Relaxed structures: MnC6N6H8O2

One point defect at a time was put into MnC6N6H8O2: H vacancy (site 3 of 3); N-on-C antisite (3-fold site); O vacancy. The perfect cell has 46 atoms. Its lattice was held, and the atoms relaxed.

A neutral H vacancy (site 3 of 3) in MnC6N6H8O2 (C2/m), 46-atom cell, spin-polarized, relaxed in r2SCAN+rVV10:
45
Lattice="2.8397 -3.742 5.5684 2.8397 3.742 5.5684 -9.2118 -3.742 5.6093" pbc="T T T"
H -0.398 0.116 3.95
N -2.821 -1.575 4.114
C 0.013 0.046 4.955
H -5.214 -2.969 5.081
H 0.452 -0.947 5.095
H 0.776 0.817 5.09
Mn -9.166 -3.758 5.656
H -1.128 -2.948 5.787
O -7.033 -3.531 5.902
O -1.059 0.263 5.874
C -0.335 -3.567 6.187
H -6.694 -3.64 6.814
H -0.744 0.153 6.795
N 2.564 -2.179 7.082
H -0.072 -3.601 7.234
N -3.242 -1.514 7.156
N 2.797 2.201 7.16
C -3.382 -4.857 7.526
C -3.221 -2.596 7.592
C 2.699 -1.132 7.577
C 2.82 1.129 7.618
N -3.18 -3.753 8.178
N 2.862 -0.018 8.227
N -0.328 0.01 8.546
N -6.351 -3.756 8.605
C -0.307 -1.145 9.138
C -6.327 -4.905 9.207
C -0.142 1.119 9.193
C -6.198 -2.641 9.252
H -3.59 0.124 9.522
N -0.312 -2.228 9.573
N -6.325 -5.981 9.658
N -6.074 -1.588 9.738
H -2.791 -3.901 9.938
H 3.221 -0.116 9.958
C -3.148 0.013 10.511
H -2.717 -0.987 10.603
O -2.485 -4.037 10.859
O 3.498 -0.223 10.898
Mn -0.344 -3.733 11.153
H -4.368 -4.474 11.608
H -3.904 -2.744 11.689
C -3.545 -3.774 11.781
N -0.731 -2.16 12.612
H -3.15 -3.923 12.785

A neutral H vacancy (site 3 of 3) in MnC6N6H8O2 (C2/m), 46-atom cell, spin-polarized, relaxed in rVV10:
45
Lattice="2.8812 -3.768 5.5722 2.8812 3.768 5.5722 -9.3162 -3.768 5.5977" pbc="T T T"
H -0.419 0.113 3.935
N -2.818 -1.594 4.122
C 0.008 0.071 4.942
H -5.278 -2.978 5.042
H 0.456 -0.921 5.107
H 0.77 0.858 5.052
Mn -9.259 -3.78 5.643
Mn -3.211 -0.002 5.583
H -1.121 -2.954 5.791
O -7.11 -3.511 5.894
O -1.069 0.308 5.877
C -0.329 -3.579 6.198
H -6.773 -3.638 6.818
H -0.75 0.177 6.806
N 2.587 -2.2 7.081
H -0.065 -3.614 7.25
N -3.253 -1.525 7.165
N 2.858 2.229 7.164
C -3.425 -4.906 7.514
C -3.243 -2.622 7.589
C 2.729 -1.14 7.57
C 2.867 1.144 7.615
N -3.214 -3.794 8.169
N 2.896 -0.017 8.22
N -6.406 -3.776 8.601
N -0.311 0.001 8.557
C -0.308 -1.169 9.14
C -6.4 -4.939 9.199
C -6.251 -2.652 9.248
C -0.111 1.116 9.208
H -3.619 0.099 9.503
N -6.413 -6.027 9.644
N -0.33 -2.266 9.564
N -6.122 -1.587 9.73
H -2.8 -3.968 9.924
H 3.263 -0.128 9.955
C -3.172 0.021 10.499
H -2.742 -0.982 10.629
O -2.496 -4.127 10.856
O 3.54 -0.249 10.907
H -4.396 -4.516 11.634
H -3.906 -2.781 11.665
C -3.561 -3.818 11.786
N -0.745 -2.194 12.609
H -3.158 -3.946 12.796
